Crystal record: CoHg3O4 (Cm)

This crystal was built from CoZn3O4 (Pm; itself made from ZnO by substitution) by replacing Zn by Hg.

We optimised the atoms and lattice with plane-wave PBEsol in our DFT code, keeping the symmetry. We then ran PBEsol+U (VASP; U = 5 eV on Co d, U = 5 eV on Zn d) and r2SCAN (our DFT code) on the result.

Computing times, on virtual CPUs of a shared Intel Xeon (Granite Rapids) server
Method | k-points | One run
PBEsol (our DFT code) | 6×6×6 | 2.1 min on 16 CPUs
PBEsol+U (VASP) | 6×6×6 | not given
r2SCAN (our DFT code) | 6×6×6 | 2.7 min on 12 CPUs
One run is the wall time to compute the 16-atom cell from scratch, at fixed geometry with those k-points, plus any analysis of its bands, orbitals and charges, which differs between methods.

An atom moved by 1.0 Å as the cell relaxed, so its bonds may not be those that it was built with. The cell's proportions changed by 27% as it relaxed. The density of states is a broadened average over interpolated bands, and can be 20% or more from the value at the Fermi level itself. PBEsol often misses the gap of magnetic compounds like this one. The spins were started antiparallel, and another order may lie lower.

The crystal is monoclinic (Cm). Its primitive cell in POSCAR format:
CoHg3O4
1.0
5.8981 3.1981 -0.5192
5.8981 -3.1981 -0.5192
-5.3393 0 -6.126
O Co Hg
8 2 6
Direct
0.632 0.1319 0.7857
0.083 0.083 0.8178
0.9942 0.9942 0.1211
0.0636 0.5638 0.3147
0.1319 0.632 0.7857
0.5829 0.5829 0.8176
0.4943 0.4943 0.1212
0.5638 0.0636 0.3147
0.96 0.96 0.8793
0.4599 0.4599 0.8794
0.3038 0.8038 0.585
0.8049 0.8049 0.1088
0.919 0.4191 0.3874
0.8038 0.3038 0.585
0.305 0.305 0.109
0.4191 0.919 0.3874

Property | Method and value
Formation energy (eV/atom) | PBEsol gives −0.379
Volume per atom (Å³) | PBEsol gives 15.55
Density of states within 0.4 eV of E_F (states/eV per atom) | PBEsol gives 0.37, PBEsol+U gives 0.26, r2SCAN gives 0.29

It has no band gap in PBEsol, and the states at the Fermi level are mainly Co d and O p. The hybrid HSE06 in our DFT code has no result, as its electronic state failed the program's own checks. The machine-learned potential MACE-MPA-0 has no result, as it relaxes the crystal to another structure.